Relaxed structures: FeCo8

In FeCo8, every Co atom was replaced by Pd or Pt. Each began in the structure of FeCo8, and the atoms and the lattice relaxed within its symmetry.

FeCo8 (I4/mmm), spin-polarized, relaxed in r2SCAN (VASP):
{"group": "I4/mmm", "cell": {"a": 7.466, "c": 3.524}, "sites": [["Co", "8h", 0.1691, 0.1691, 0.5], ["Co", "8i", 0, 0.3367, 0], ["Fe", "2a", 0, 0, 0]]}

FeCo8 (I4/mmm), spin-polarized, relaxed in SOGGA (VASP):
{"group": "I4/mmm", "cell": {"a": 7.36, "c": 3.457}, "sites": [["Co", "8h", 0.169, 0.169, 0.5], ["Co", "8i", 0, 0.3359, 0], ["Fe", "2a", 0, 0, 0]]}

FePd8 (I4/mmm), spin-polarized, relaxed in r2SCAN (VASP):
{"group": "I4/mmm", "cell": {"a": 8.259, "c": 3.887}, "sites": [["Fe", "2a", 0, 0, 0], ["Pd", "8h", 0.163, 0.163, 0.5], ["Pd", "8i", 0, 0.3293, 0]]}

FePd8 (I4/mmm), spin-polarized, relaxed in SOGGA (VASP):
{"group": "I4/mmm", "cell": {"a": 8.15, "c": 3.824}, "sites": [["Fe", "2a", 0, 0, 0], ["Pd", "8h", 0.1633, 0.1633, 0.5], ["Pd", "8i", 0, 0.3298, 0]]}

FePt8 (I4/mmm), spin-polarized, relaxed in PBEsol (VASP):
{"group": "I4/mmm", "cell": {"a": 8.256, "c": 3.882}, "sites": [["Fe", "2a", 0, 0, 0], ["Pt", "8h", 0.1624, 0.1624, 0.5], ["Pt", "8i", 0, 0.329, 0]]}

FePt8 (I4/mmm), spin-polarized, relaxed in SOGGA (VASP):
{"group": "I4/mmm", "cell": {"a": 8.223, "c": 3.867}, "sites": [["Fe", "2a", 0, 0, 0], ["Pt", "8h", 0.1626, 0.1626, 0.5], ["Pt", "8i", 0, 0.3291, 0]]}

FePd8 (I4/mmm), held on the lattice of FeCo8, spin-polarized, relaxed in r2SCAN (VASP):
{"group": "I4/mmm", "cell": {"a": 7.467, "c": 3.524}, "sites": [["Fe", "2a", 0, 0, 0], ["Pd", "8h", 0.1635, 0.1635, 0.5], ["Pd", "8i", 0, 0.33, 0]]}

FePd8 (I4/mmm), held on the lattice of FeCo8, spin-polarized, relaxed in PBEsol (VASP):
{"group": "I4/mmm", "cell": {"a": 7.38, "c": 3.466}, "sites": [["Fe", "2a", 0, 0, 0], ["Pd", "8h", 0.1634, 0.1634, 0.5], ["Pd", "8i", 0, 0.33, 0]]}

FePd8 (I4/mmm), held on the lattice of FeCo8, spin-polarized, relaxed in SOGGA (VASP):
{"group": "I4/mmm", "cell": {"a": 7.361, "c": 3.458}, "sites": [["Fe", "2a", 0, 0, 0], ["Pd", "8h", 0.1634, 0.1634, 0.5], ["Pd", "8i", 0, 0.3301, 0]]}
